Relaxed structures: TiInBr6

In TiInBr6, every In atom was replaced by Sc, Ga or Tl. Each began in the structure of TiInBr6, and the atoms and the lattice relaxed within its symmetry.

TiInBr6 (R-3), unstable to distortion according to a learned potential, relaxed in r2SCAN (our DFT code):
{"group": "R-3", "cell": {"a": 6.633, "c": 18.055}, "sites": [["Br", "18f", 0.0068, 0.6887, 0.4196], ["In", "3a", 0, 0, 0], ["Ti", "3b", 0, 0, 0.5]]}

TiInBr6 (R-3), unstable to distortion according to a learned potential, relaxed in optB88-vdW (SIESTA):
{"group": "R-3", "cell": {"a": 6.632, "c": 18.107}, "sites": [["Br", "18f", 0.0031, 0.3658, 0.0873], ["In", "3a", 0, 0, 0], ["Ti", "3b", 0, 0, 0.5]]}

TiScBr6 (R-3), spin-polarized, relaxed in optB88-vdW (SIESTA):
{"group": "R-3", "cell": {"a": 6.515, "c": 17.819}, "sites": [["Br", "18f", 0.0024, 0.6629, 0.0843], ["Sc", "3a", 0, 0, 0], ["Ti", "3b", 0, 0, 0.5]]}

TiGaBr6 (R-3), unstable to distortion according to a learned potential, relaxed in optB88-vdW (SIESTA):
{"group": "R-3", "cell": {"a": 6.518, "c": 17.75}, "sites": [["Br", "18f", 0.0045, 0.3533, 0.0855], ["Ga", "3a", 0, 0, 0], ["Ti", "3b", 0, 0, 0.5]]}

TiTlBr6 (R-3), unstable to distortion according to a learned potential, relaxed in PBEsol (our DFT code):
{"group": "R-3", "cell": {"a": 6.663, "c": 18.179}, "sites": [["Br", "18f", 0.0094, 0.3769, 0.0889], ["Ti", "3b", 0, 0, 0.5], ["Tl", "3a", 0, 0, 0]]}

TiTlBr6 (R-3), unstable to distortion according to a learned potential, relaxed in optB88-vdW (SIESTA):
{"group": "R-3", "cell": {"a": 6.776, "c": 18.446}, "sites": [["Br", "18f", 0.0014, 0.3905, 0.0896], ["Ti", "3b", 0, 0, 0.5], ["Tl", "3a", 0, 0, 0]]}

TiTlBr6 (R-3), held on the lattice of TiInBr6, relaxed in r2SCAN (our DFT code):
{"group": "R-3", "cell": {"a": 6.633, "c": 18.055}, "sites": [["Br", "18f", 0.0057, 0.3752, 0.0885], ["Ti", "3b", 0, 0, 0.5], ["Tl", "3a", 0, 0, 0]]}

TiTlBr6 (R-3), held on the lattice of TiInBr6, relaxed in PBEsol (our DFT code):
{"group": "R-3", "cell": {"a": 6.556, "c": 17.82}, "sites": [["Br", "18f", 0.0019, 0.6257, 0.0882], ["Ti", "3b", 0, 0, 0.5], ["Tl", "3a", 0, 0, 0]]}

TiTlBr6 (R-3), held on the lattice of TiInBr6, relaxed in optB88-vdW (SIESTA):
{"group": "R-3", "cell": {"a": 6.632, "c": 18.109}, "sites": [["Br", "18f", 0.0043, 0.3893, 0.9112], ["Ti", "3b", 0, 0, 0.5], ["Tl", "3a", 0, 0, 0]]}
